Computed properties of Ti4Pt2Si3Ge (Amm2)

This crystal was derived from Ti2PtSi2 (P4/mbm) by replacing 25% of the Si by Ge in an ordered pattern.

We optimised the atoms and lattice with plane-wave r2SCAN, keeping the symmetry. For comparison we relaxed it with the machine-learned potential PET-MAD-S 1.6.

Computing times, on virtual CPUs of a shared AMD EPYC server
Method | k-points | One run
r2SCAN | 5×5×8 | 74 s on 1 CPU
PET-MAD-S 1.6 | n/a | under 1 s on 1 CPU
PBEsol+DMFT (w2dynamics) | 10×6×6 | not given
One run is the wall time to compute the 10-atom cell from scratch, at fixed geometry with those k-points, plus any analysis of its bands, orbitals and charges, which differs between methods. DMFT's k-points and times are for primitive cells, which can have fewer atoms, and one run covers its bands and all the iterations of its loop.

The density of states is a broadened average over interpolated bands, and can be 20% or more from the value at the Fermi level itself.

data_Ti4Pt2Si3Ge
_symmetry_space_group_name_H-M 'Amm2'
_symmetry_Int_Tables_number 38
_cell_length_a 3.827
_cell_length_b 8.863
_cell_length_c 8.812
_cell_angle_alpha 90
_cell_angle_beta 90
_cell_angle_gamma 90
loop_
_atom_site_label
_atom_site_fract_x
_atom_site_fract_y
_atom_site_fract_z
Ge1 0.5 0 0.8672
Si1 0.5 0 0.1348
Si2 0.5 0.3689 0.0002
Ti1 0 0 0.6645
Ti2 0 0 0.3333
Ti3 0 0.1706 0.0021
Pt1 0.5 0.2439 0.2479

Property | Method and value
Formation energy (eV/atom) | r2SCAN gives −0.882, PET-MAD-S 1.6 gives −0.881
Volume per atom (Å³) | r2SCAN gives 14.94, PET-MAD-S 1.6 gives 15.03
Bulk modulus (GPa) | r2SCAN gives 176, PET-MAD-S 1.6 gives 151
Density of states within 0.4 eV of E_F (states/eV per atom) | r2SCAN gives 0.58
Shear modulus (GPa) | r2SCAN gives 98, PET-MAD-S 1.6 gives 87
Debye temperature from elasticity (K) | r2SCAN gives 465, PET-MAD-S 1.6 gives 439

It has no band gap in r2SCAN, and the states at the Fermi level are mainly Ti d. Dynamical mean-field theory (PBEsol+DMFT in w2dynamics; U = 3.7 eV and J = 0.57 eV on Ti d) describes the paramagnet at 600 K. Such results depend on U and J. The paramagnet is a Fermi liquid. It has a mass enhancement of 1.2 and no large unscreened d moment.

At 0 K, PBEsol in a DFT program finds no imaginary vibration at the zone centre.